Relaxed structures: AgBi2S3F

Films of AgBi2S3F with (010) faces were cut to different thicknesses. Each has the bulk's composition, and bare surfaces. Indices refer to the conventional cell of the ordered crystal (P21/m). The in-plane lattice was held at the bulk's, and all atoms relaxed.

AgBi2S3F (P21/m), relaxed in r2SCAN:
{"group": "P2_1/m", "cell": {"a": 7.364, "b": 3.958, "c": 10.916, "beta": 106.13}, "sites": [["Ag", "2e", 0.0379, 0.75, 0.4049], ["Bi", "2e", 0.2139, 0.75, 0.947], ["Bi", "2e", 0.4883, 0.25, 0.6644], ["F", "2e", 0.3891, 0.25, 0.0523], ["S", "2e", 0.0441, 0.75, 0.1466], ["S", "2e", 0.23, 0.75, 0.6818], ["S", "2e", 0.2997, 0.25, 0.4261]]}

AgBi2S3F (P21/m), relaxed in PBEsol:
{"group": "P2_1/m", "cell": {"a": 7.275, "b": 3.927, "c": 10.666, "beta": 106.66}, "sites": [["Ag", "2e", 0.0395, 0.75, 0.4074], ["Bi", "2e", 0.2164, 0.75, 0.9444], ["Bi", "2e", 0.4956, 0.25, 0.6689], ["F", "2e", 0.3969, 0.25, 0.0585], ["S", "2e", 0.0448, 0.75, 0.1503], ["S", "2e", 0.2246, 0.75, 0.6772], ["S", "2e", 0.2979, 0.25, 0.4237]]}

AgBi2S3F (P21/m), relaxed in HSE06 (doubtful: it relaxed to a cell whose proportions differ from the given one's by over 8%):
{"group": "P2_1/m", "cell": {"a": 7.151, "b": 3.957, "c": 11.524, "beta": 104.79}, "sites": [["Ag", "2e", 0.0259, 0.75, 0.3826], ["Bi", "2e", 0.2126, 0.75, 0.9467], ["Bi", "2e", 0.4876, 0.25, 0.6557], ["F", "2e", 0.3833, 0.25, 0.036], ["S", "2e", 0.0532, 0.75, 0.1412], ["S", "2e", 0.2471, 0.75, 0.6961], ["S", "2e", 0.2875, 0.25, 0.4362]]}

The (010) surface of AgBi2S3F (P21/m), 3.9 Å film, relaxed in r2SCAN:
14
Lattice="10.9057 0.0689 0 -2.0928 7.062 0 0 0 14.9635" pbc="T T F"
S 6.951 1.394 6.018
S 3.473 3.963 5.951
S 1.377 0.102 6.344
Ag 3.749 6.369 6.323
Bi 6.116 3.697 6.626
Bi 10.039 1.519 6.727
F 8.625 4.136 7.135
F 0.188 2.995 7.829
Bi -1.226 5.612 8.237
Bi 2.697 3.434 8.338
Ag 5.064 0.762 8.64
S 7.436 7.029 8.619
S 1.862 5.737 8.946
S 5.34 3.168 9.013

The (010) surface of AgBi2S3F (P21/m), 3.9 Å film, relaxed in PBEsol:
14
Lattice="10.6629 0.0088 0 -2.0845 6.9685 0 0 0 14.9635" pbc="T T F"
S 3.488 3.929 5.892
S 6.859 1.395 6.141
Ag 3.768 6.258 6.406
S 1.548 0.454 6.626
F 8.751 4.153 6.641
Bi 9.706 1.468 6.824
Bi 6.026 3.741 6.76
Bi -1.128 5.509 8.139
Bi 2.553 3.236 8.204
F -0.173 2.824 8.323
S 7.03 6.523 8.337
Ag 4.811 0.72 8.557
S 1.719 5.583 8.822
S 5.091 3.048 9.071

The (010) surface of AgBi2S3F (P21/m), 5.9 Å film, relaxed in r2SCAN:
21
Lattice="10.9057 0.0689 0 -2.0928 7.062 0 0 0 16.927" pbc="T T F"
F 9.527 4.345 6.251
S 6.895 2.138 6.394
S 2.255 0.219 6.466
Bi 9.323 2.241 6.469
S 4.453 5.223 6.544
Bi 2.854 2.938 6.562
Ag 2.371 6.409 6.905
S 9.647 0.14 8.464
Ag 6.706 0.386 8.464
S 4.455 2.147 8.464
F 9.115 3.151 8.464
S 1.233 3.594 8.464
Bi 6.06 4.3 8.464
Bi -0.934 6.008 8.464
Ag 2.371 6.409 10.022
Bi 2.854 2.938 10.365
S 4.453 5.223 10.383
S 2.255 0.219 10.461
S 6.895 2.138 10.533
Bi 9.323 2.241 10.458
F 9.527 4.345 10.676

The (010) surface of AgBi2S3F (P21/m), 5.9 Å film, relaxed in PBEsol:
21
Lattice="10.6629 0.0088 0 -2.0845 6.9685 0 0 0 16.927" pbc="T T F"
F 9.355 4.239 6.246
S 2.213 0.198 6.436
S 6.669 2.05 6.443
Bi 9.119 2.132 6.493
S 4.356 5.154 6.543
Bi 2.753 2.934 6.555
Ag 2.291 6.306 6.905
S 9.398 0.099 8.464
Ag 6.574 0.275 8.464
S 4.312 2.068 8.464
F 8.829 3.107 8.464
S 1.108 3.535 8.464
Bi 5.966 4.141 8.464
Bi -0.9 5.905 8.464
Ag 2.291 6.306 10.022
Bi 9.119 2.132 10.434
Bi 2.753 2.934 10.372
S 4.356 5.154 10.384
S 2.213 0.198 10.491
S 6.669 2.05 10.484
F 9.355 4.239 10.681

The (010) surface of AgBi2S3F (P21/m), 5.9 Å film, relaxed in HSE06:
21
Lattice="11.5184 0.3466 0 -2.0293 6.8577 0 0 0 16.927" pbc="T T F"
F 10.133 4.462 6.194
S 2.359 0.311 6.501
S 7.414 2.342 6.51
Bi 9.848 2.392 6.475
Bi 3.166 2.963 6.588
S 4.731 5.245 6.553
Ag 2.563 6.302 6.843
S 10.285 0.344 8.464
Ag 7.062 0.474 8.464
S 4.795 2.176 8.464
F 9.867 3.327 8.464
S 1.551 3.628 8.464
Bi 6.417 4.308 8.464
Bi -0.802 5.894 8.464
Ag 2.563 6.302 10.084
Bi 3.166 2.963 10.339
S 2.359 0.311 10.426
S 7.414 2.342 10.417
S 4.731 5.245 10.374
Bi 9.848 2.392 10.452
F 10.133 4.462 10.733

The (010) surface of AgBi2S3F (P21/m), 7.9 Å film, relaxed in r2SCAN:
28
Lattice="10.9057 0.0689 0 -2.0928 7.062 0 0 0 18.8905" pbc="T T F"
S 4.608 4.421 5.896
S -0.977 6.731 6.066
S 6.955 1.347 6.33
Bi 9.702 1.487 6.685
Bi 2.469 3.378 6.832
Ag 3.283 0.199 7.082
F 8.806 3.654 7.329
Ag 3.971 6.472 7.512
Bi 6.148 3.307 7.764
F 0.137 2.38 8.14
Bi -1.241 5.525 8.295
S 3.927 2.095 8.53
S 1.921 5.24 8.513
S 7.235 6.751 8.473
S 1.578 0.38 10.418
S 6.892 1.891 10.378
S 4.886 5.036 10.361
Bi 10.054 1.606 10.595
F 8.675 4.751 10.75
Bi 2.665 3.824 11.127
Ag 4.842 0.659 11.379
F 0.007 3.477 11.562
Ag 5.53 6.932 11.808
Bi 6.344 3.753 12.058
Bi -0.889 5.644 12.205
S 1.858 5.784 12.561
S 9.79 0.4 12.825
S 4.205 2.71 12.994

The (010) surface of AgBi2S3F (P21/m), 7.9 Å film, relaxed in PBEsol:
28
Lattice="10.6629 0.0088 0 -2.0845 6.9685 0 0 0 18.8905" pbc="T T F"
S 4.394 4.277 5.977
S -0.833 6.921 6.159
S 6.696 1.212 6.423
Bi 9.379 1.477 6.704
Bi 2.332 3.122 6.957
F 8.55 3.658 7.07
Ag 3.48 0.125 7.151
Ag 4.026 6.191 7.707
Bi 6.034 3.276 7.82
F -0.073 2.468 8.263
Bi -1.163 5.526 8.284
S 6.994 6.627 8.507
S 1.773 5.069 8.58
S 3.903 1.996 8.71
S 4.675 4.981 10.181
S 6.805 1.909 10.311
S 1.584 0.35 10.383
Bi 9.741 1.451 10.607
F 8.651 4.51 10.627
Bi 2.544 3.701 11.071
Ag 4.552 0.786 11.184
Ag 5.098 6.852 11.739
F 0.028 3.32 11.821
Bi 6.246 3.855 11.934
Bi -0.8 5.5 12.187
S 1.883 5.765 12.468
S 9.411 0.056 12.732
S 4.185 2.7 12.914

The (010) surface of AgBi2S3F (P21/m), 7.9 Å film, relaxed in HSE06:
28
Lattice="11.5184 0.3466 0 -2.0293 6.8577 0 0 0 18.8905" pbc="T T F"
S 4.914 4.307 5.78
S -0.987 6.646 6.092
S 7.429 1.432 6.41
Bi 10.153 1.724 6.712
Bi 2.787 3.349 6.766
Ag 3.229 0.136 7.155
F 9.118 3.936 7.189
Ag 4.277 6.39 7.433
Bi 6.418 3.338 7.74
F -0.152 2.513 8.088
Bi -1.339 5.301 8.2
S 4.231 2.066 8.451
S 2.291 5.153 8.467
S 7.871 6.812 8.54
S 1.618 0.392 10.35
S 7.198 2.051 10.424
S 5.258 5.139 10.44
Bi 10.828 1.903 10.691
F 9.641 4.692 10.802
Bi 3.071 3.866 11.15
Ag 5.212 0.814 11.457
F 0.371 3.268 11.702
Ag 6.26 7.068 11.736
Bi 6.702 3.855 12.125
Bi -0.664 5.481 12.179
S 2.06 5.773 12.48
S 10.476 0.559 12.799
S 4.575 2.898 13.11

The (010) surface of AgBi2S3F (P21/m), 9.8 Å film, relaxed in r2SCAN:
35
Lattice="10.9057 0.0689 0 -2.0928 7.062 0 0 0 20.854" pbc="T T F"
S 4.814 4.954 6.036
S 6.229 1.463 6.222
S 1.422 0.126 6.409
Bi 2.887 3.437 6.506
Bi 10.001 1.441 6.604
Ag 3.992 0.509 6.708
F 8.679 3.452 7.016
Bi 6.404 3.475 7.722
S 1.667 5.299 7.876
Ag 4.58 6.757 7.992
F 0.051 2.558 8.062
Bi -0.958 5.471 8.402
S 7.226 6.956 8.47
S 3.964 2.603 8.734
S 1.695 0.047 10.427
Ag 4.199 0.502 10.427
Bi 9.841 1.805 10.427
S 7.508 2.776 10.427
F -0.303 4.011 10.427
Bi 2.517 4.226 10.427
S 4.15 6.163 10.427
S 3.964 2.603 12.12
S 7.226 6.956 12.384
Bi -0.958 5.471 12.452
F 0.051 2.558 12.792
Ag 4.58 6.757 12.862
S 1.667 5.299 12.978
Bi 6.404 3.475 13.132
F 8.679 3.452 13.838
Ag 3.992 0.509 14.146
Bi 10.001 1.441 14.25
Bi 2.887 3.437 14.348
S 1.422 0.126 14.445
S 6.229 1.463 14.632
S 4.814 4.954 14.818

The (010) surface of AgBi2S3F (P21/m), 9.8 Å film, relaxed in PBEsol:
35
Lattice="10.6629 0.0088 0 -2.0845 6.9685 0 0 0 20.854" pbc="T T F"
S 4.719 4.908 6.084
S 6.008 1.413 6.178
S 1.347 0.04 6.446
Bi 2.835 3.289 6.526
Bi 9.702 1.24 6.629
Ag 3.844 0.451 6.807
F 8.505 3.434 6.837
Bi 6.27 3.428 7.695
S 1.583 5.162 7.841
Ag 4.444 6.696 7.948
F -0.047 2.454 8.127
Bi -1.058 5.218 8.431
S 6.993 6.677 8.536
S 3.898 2.587 8.797
Ag 3.931 0.53 10.427
Bi 9.749 1.675 10.427
S 7.656 3.187 10.427
F -0.007 3.858 10.427
Bi 2.503 4.377 10.427
S 4.019 6.428 10.427
S -0.506 6.9 10.427
S 3.898 2.587 12.057
S 6.993 6.677 12.318
Bi -1.058 5.218 12.423
F -0.047 2.454 12.727
Ag 4.444 6.696 12.906
S 1.583 5.162 13.013
Bi 6.27 3.428 13.159
Ag 3.844 0.451 14.047
F 8.505 3.434 14.017
Bi 9.702 1.24 14.225
Bi 2.835 3.289 14.328
S 1.347 0.04 14.408
S 6.008 1.413 14.676
S 4.719 4.908 14.77
